Relaxed structures: In3BiTe4

In In3BiTe4, one In atom in 12 (site 2 of 2) was replaced by Mg, Zn or Pb. All runs used one cell of 32 atoms, in which the atoms and the lattice relaxed.

In3BiTe4 (Pmmn), relaxed in PBEsol:
{"group": "Pmmn", "origin": 2, "cell": {"a": 6.252, "b": 12.487, "c": 6.252}, "sites": [["Bi", "2a", 0.25, 0.25, 0.2499], ["In", "2b", 0.25, 0.75, 0.25], ["In", "4e", 0.25, 0, 0.75], ["Te", "2a", 0.25, 0.25, 0.7498], ["Te", "2b", 0.25, 0.75, 0.7501], ["Te", "4e", 0.25, 0.5007, 0.25]]}

In3BiTe4 (Pmmn), relaxed in r2SCAN:
{"group": "Pmmn", "origin": 2, "cell": {"a": 6.336, "b": 12.596, "c": 6.336}, "sites": [["Bi", "2a", 0.25, 0.25, 0.2498], ["In", "2b", 0.25, 0.75, 0.25], ["In", "4e", 0.25, 0.5, 0.7497], ["Te", "2a", 0.25, 0.25, 0.7499], ["Te", "2b", 0.25, 0.75, 0.7499], ["Te", "4e", 0.25, 0.5002, 0.2498]]}

Mg substituting for In (site 2 of 2) in In3BiTe4 (Pmmn), 1 in 12, relaxed in PBEsol:
32
Lattice="-0.0001 6.2366 6.2368 -0.0001 -6.2366 6.2368 12.4815 0.0001 0.0001" pbc="T T T"
In 3.12 -1.559 3.218
Te 6.249 -1.559 3.218
In 9.361 -1.559 3.218
Te 12.474 -1.559 3.218
In 0.002 1.562 3.218
Bi 6.213 1.567 3.218
Te 9.369 1.552 3.218
Te 3.103 1.676 3.218
Te 3.137 4.677 6.219
In 3.12 -4.677 6.336
Te 6.26 -4.677 6.337
In 9.361 -4.677 6.337
Te 12.462 -4.677 6.337
Bi 0.027 -1.559 6.344
In 6.237 -1.559 6.34
Te 9.353 -1.559 6.33
In 3.12 1.559 6.337
Te 6.26 1.559 6.337
In 9.36 1.559 6.337
Te 12.462 1.559 6.336
Bi 0.027 4.677 6.328
In 6.238 4.678 6.334
Te 9.353 4.678 6.343
Te 3.137 -1.559 6.453
Te 0.098 -1.56 9.455
Mg 3.12 -1.559 9.455
Te 6.141 -1.559 9.455
In 9.362 -1.559 9.455
Te 3.103 1.442 9.455
In 0.005 1.556 9.455
Bi 6.214 1.551 9.455
Te 9.369 1.566 9.455

Mg substituting for In (site 2 of 2) in In3BiTe4 (Pmmn), 1 in 12, relaxed in r2SCAN:
32
Lattice="-0.001 6.312 6.3113 0.0008 -6.312 6.3113 12.6371 -0.0017 0.0002" pbc="T T T"
In 3.159 -1.582 3.257
Te 6.34 -1.579 3.257
In 9.48 -1.578 3.257
Te 12.619 -1.578 3.257
In 0.005 1.584 3.256
Bi 6.286 1.588 3.257
Te 9.474 1.562 3.257
Te 3.159 1.706 3.257
Te 3.157 4.734 6.281
In 3.161 -4.733 6.412
Te 6.337 -4.734 6.412
In 9.484 -4.738 6.412
Te 12.617 -4.736 6.412
Bi 0.032 -1.578 6.423
In 6.314 -1.577 6.419
Te 9.481 -1.581 6.397
In 3.16 1.579 6.412
Te 6.336 1.578 6.413
In 9.483 1.574 6.412
Te 12.617 1.576 6.413
Bi 0.031 4.734 6.401
In 6.313 4.735 6.406
Te 9.48 4.731 6.427
Te 3.158 -1.578 6.544
Te 0.115 -1.577 9.568
Mg 3.157 -1.582 9.568
Te 6.202 -1.579 9.568
In 9.472 -1.578 9.568
Te 3.157 1.443 9.568
In 0.008 1.574 9.568
Bi 6.284 1.569 9.568
Te 9.477 1.592 9.568

Zn substituting for In (site 2 of 2) in In3BiTe4 (Pmmn), 1 in 12, relaxed in PBEsol:
32
Lattice="0.0001 6.2203 6.2198 -0.0001 -6.2203 6.2198 12.4495 0.0005 0" pbc="T T T"
In 3.1 -1.551 3.22
In 9.325 -1.551 3.22
Te 12.435 -1.55 3.22
Te 6.214 -1.549 3.22
Bi 6.184 1.571 3.22
Te 9.339 1.557 3.22
In 12.447 1.569 3.22
Te 3.083 1.72 3.22
Te 3.115 4.67 6.166
In 3.097 -4.661 6.33
Te 6.227 -4.66 6.33
In 9.319 -4.66 6.33
Te 12.42 -4.66 6.33
Bi 0.015 -1.549 6.343
In 6.205 -1.55 6.337
Te 9.308 -1.55 6.327
In 3.097 1.56 6.33
Te 6.227 1.561 6.33
In 9.319 1.56 6.33
Te 12.42 1.56 6.33
Bi 0.015 4.671 6.317
In 6.205 4.671 6.322
Te 9.308 4.671 6.333
Te 3.115 -1.55 6.494
Zn 3.111 -1.55 9.44
In 9.335 -1.551 9.44
Te 0.132 -1.55 9.44
Te 6.067 -1.549 9.44
Te 3.082 1.4 9.44
Bi 6.179 1.546 9.44
Te 9.34 1.563 9.44
In 12.438 1.553 9.44

Zn substituting for In (site 2 of 2) in In3BiTe4 (Pmmn), 1 in 12, relaxed in r2SCAN:
32
Lattice="0.0003 6.2924 6.293 -0.0003 -6.2924 6.293 12.6287 0.0008 0" pbc="T T T"
In 3.144 -1.567 3.258
Te 6.318 -1.568 3.258
In 9.462 -1.57 3.258
Te 12.596 -1.568 3.258
Bi 6.258 1.591 3.258
Te 9.448 1.571 3.258
In 12.618 1.59 3.258
Te 3.132 1.76 3.258
Te 3.139 4.724 6.225
In 3.137 -4.714 6.405
Te 6.308 -4.714 6.404
In 9.45 -4.712 6.404
Te 12.59 -4.714 6.404
Bi 0.028 -1.568 6.423
In 6.295 -1.568 6.411
Te 9.447 -1.567 6.397
In 3.137 1.578 6.404
Te 6.308 1.578 6.404
In 9.45 1.58 6.405
Te 12.59 1.579 6.405
Bi 0.028 4.725 6.386
In 6.296 4.724 6.397
Te 9.447 4.725 6.412
Te 3.139 -1.568 6.584
Te 0.081 -1.568 9.551
Zn 3.275 -1.565 9.551
Te 6.171 -1.568 9.551
In 9.521 -1.569 9.551
Te 3.132 1.397 9.551
Bi 6.257 1.565 9.551
Te 9.448 1.585 9.551
In 12.616 1.567 9.551

Pb substituting for In (site 2 of 2) in In3BiTe4 (Pmmn), 1 in 12, relaxed in PBEsol:
32
Lattice="-0.0003 6.2624 6.2638 0.0001 -6.2625 6.2638 12.5498 -0.0002 -0.0002" pbc="T T T"
In 3.137 -1.566 3.232
Te 6.282 -1.566 3.232
In 9.411 -1.565 3.232
Te 12.543 -1.566 3.232
Te 3.134 1.52 3.232
In 0.006 1.566 3.232
Bi 6.277 1.563 3.232
Te 9.416 1.556 3.232
Te 3.141 -1.566 6.318
In 3.138 -4.696 6.364
Te 6.286 -4.697 6.364
In 9.411 -4.697 6.364
Te 12.538 -4.697 6.364
In 6.269 -1.566 6.363
Te 9.408 -1.566 6.354
Bi 12.547 -1.566 6.36
In 3.137 1.566 6.364
Te 6.286 1.565 6.364
In 9.411 1.565 6.364
Te 12.538 1.565 6.364
Bi -0.001 4.697 6.367
Te 3.14 4.697 6.41
In 6.272 4.697 6.364
Te 9.407 4.697 6.373
Pb 3.137 -1.566 9.496
Te 6.318 -1.566 9.496
In 9.412 -1.566 9.496
Te 12.505 -1.566 9.496
In 0.008 1.566 9.496
Te 3.134 1.611 9.496
Bi 6.278 1.568 9.495
Te 9.416 1.575 9.496

Pb substituting for In (site 2 of 2) in In3BiTe4 (Pmmn), 1 in 12, relaxed in r2SCAN:
32
Lattice="0.0003 6.3375 6.3381 -0.0006 -6.3374 6.3379 12.7207 0.001 -0.0003" pbc="T T T"
In 3.179 -1.583 3.27
Te 6.367 -1.583 3.27
In 9.542 -1.584 3.269
Te 12.713 -1.583 3.27
Te 3.194 1.539 3.271
In 0.006 1.586 3.269
Bi 6.365 1.58 3.27
Te 9.53 1.571 3.271
In 3.18 -4.754 6.439
Te 6.372 -4.752 6.439
In 9.541 -4.752 6.44
Te 12.707 -4.752 6.439
Te 3.165 -1.585 6.392
In 6.354 -1.583 6.442
Te 9.55 -1.583 6.425
Bi 12.717 -1.583 6.435
In 3.181 1.583 6.439
Te 6.373 1.586 6.439
In 9.54 1.586 6.44
Te 12.707 1.587 6.439
In 6.353 4.754 6.438
Bi 12.717 4.752 6.441
Te 3.166 4.752 6.485
Te 9.551 4.753 6.452
Pb 3.181 -1.583 9.608
Te 6.396 -1.583 9.608
In 9.543 -1.584 9.607
Te 12.683 -1.583 9.608
In 0.006 1.583 9.609
Te 3.194 1.632 9.608
Bi 6.364 1.588 9.609
Te 9.53 1.599 9.608
